Relaxed structures: Mn2PtNiSb2

In Mn2PtNiSb2, every Pt atom was replaced by Pd or Au. Each began in the structure of Mn2PtNiSb2, and the atoms and the lattice relaxed within its symmetry.

Mn2PtNiSb2 (P-62m), spin-polarized, unstable to distortion according to a learned potential, relaxed in SCAN (VASP):
{"group": "P-62m", "cell": {"a": 6.64, "c": 8.17}, "sites": [["Mn", "6i", 0, 0.5668, 0.2451], ["Ni", "3f", 0, 0.2557, 0], ["Pt", "3g", 0, 0.2459, 0.5], ["Sb", "2c", "1/3", "2/3", 0], ["Sb", "2d", "1/3", "2/3", 0.5], ["Sb", "2e", 0, 0, 0.2309]]}

Mn2AuNiSb2 (P-62m), spin-polarized, unstable to distortion according to a learned potential, relaxed in SCAN (VASP):
{"group": "P-62m", "cell": {"a": 6.909, "c": 8.064}, "sites": [["Au", "3g", 0, 0.2404, 0.5], ["Mn", "6i", 0, 0.5922, 0.2361], ["Ni", "3f", 0, 0.2938, 0], ["Sb", "2c", "1/3", "2/3", 0], ["Sb", "2d", "1/3", "2/3", 0.5], ["Sb", "2e", 0, 0, 0.1969]]}
